Relaxed structures: VBrCl

One point defect at a time was put into VBrCl: Br vacancy; Cl-on-Br antisite. The perfect cell has 36 atoms. Its lattice was held, and the atoms relaxed.

A neutral Br vacancy in VBrCl (Cm), 36-atom cell, spin-polarized, relaxed in PBE+D3(BJ):
35
Lattice="3.2115 -5.5134 -6.0068 -3.2115 -5.5134 6.0068 -8.8815 5.5134 -6.0036" pbc="T T T"
Cl -5.811 -3.693 -7.429
Cl 0.252 -3.673 -7.393
Cl -2.814 -1.847 -7.406
Cl -5.883 0 -7.425
V -7.866 -3.669 -6.067
V -4.905 -1.834 -6.062
V -7.96 0 -6.089
V -4.905 1.834 -6.062
V -7.866 3.669 -6.067
V -1.804 -3.662 -6.038
Br -6.926 -5.513 -4.496
Br -0.843 -5.513 -4.491
Br -3.895 -3.648 -4.502
Br -6.993 -1.788 -4.502
Br -0.787 -1.779 -4.526
Br -3.891 0 -4.532
Br -6.993 1.788 -4.502
Cl 0.069 -7.35 -1.466
Cl -2.992 -5.513 -1.517
Cl 0.069 -3.676 -1.466
Cl -6.025 -3.667 -1.399
Cl -9.023 -1.82 -1.422
Cl -2.96 -1.84 -1.386
Cl -5.986 0 -1.375
V -1.965 -7.224 -0.128
V -5.02 -5.513 -0.081
V -1.965 -3.803 -0.128
V -5.016 -1.852 -0.031
V -8.064 0 -0.034
V -1.985 0 -0.029
Br -1.049 -9.107 1.466
Br -3.998 -3.734 1.48
Br -7.106 -1.865 1.504
Br -1.049 -1.92 1.466
Cl -3.143 -5.513 4.589

A neutral Cl-on-Br antisite in VBrCl (Cm), 36-atom cell, spin-polarized, relaxed in PBE+D3(BJ):
36
Lattice="3.2115 -5.5134 -6.0068 -3.2115 -5.5134 6.0068 -8.8815 5.5134 -6.0036" pbc="T T T"
Cl -5.811 -3.683 -7.431
Cl 0.243 -3.67 -7.414
Cl -2.793 -1.841 -7.419
Cl -5.825 0 -7.42
V -7.874 -3.675 -6.067
V -1.823 -3.672 -6.054
V -4.867 -1.839 -6.061
V -7.906 0 -6.075
V -7.874 3.675 -6.067
Br -6.915 -5.513 -4.507
Br -0.858 -5.513 -4.503
Br -3.891 -3.67 -4.505
Br -6.936 -1.825 -4.509
Br -0.845 -1.822 -4.509
Br -3.892 0 -4.511
Br -6.936 1.825 -4.509
Cl 0.051 -7.358 -1.441
Cl -2.982 -5.513 -1.44
Cl -6.005 -3.672 -1.412
Cl 0.051 -3.669 -1.441
Cl -9.022 -1.831 -1.424
Cl -2.968 -1.843 -1.407
Cl -5.99 0 -1.407
V -2.001 -7.33 -0.065
V -5.039 -5.513 -0.06
V -8.078 -3.675 -0.055
V -2.001 -3.697 -0.065
V -8.063 0 -0.053
V -2.006 0 -0.051
V -5.035 -1.842 -0.047
Cl -1.055 -5.513 1.307
Br -1.05 -9.172 1.494
Br -4.057 -3.691 1.498
Br -1.05 -1.854 1.494
Br -7.103 -1.843 1.502
Cl -3.157 -5.513 4.581
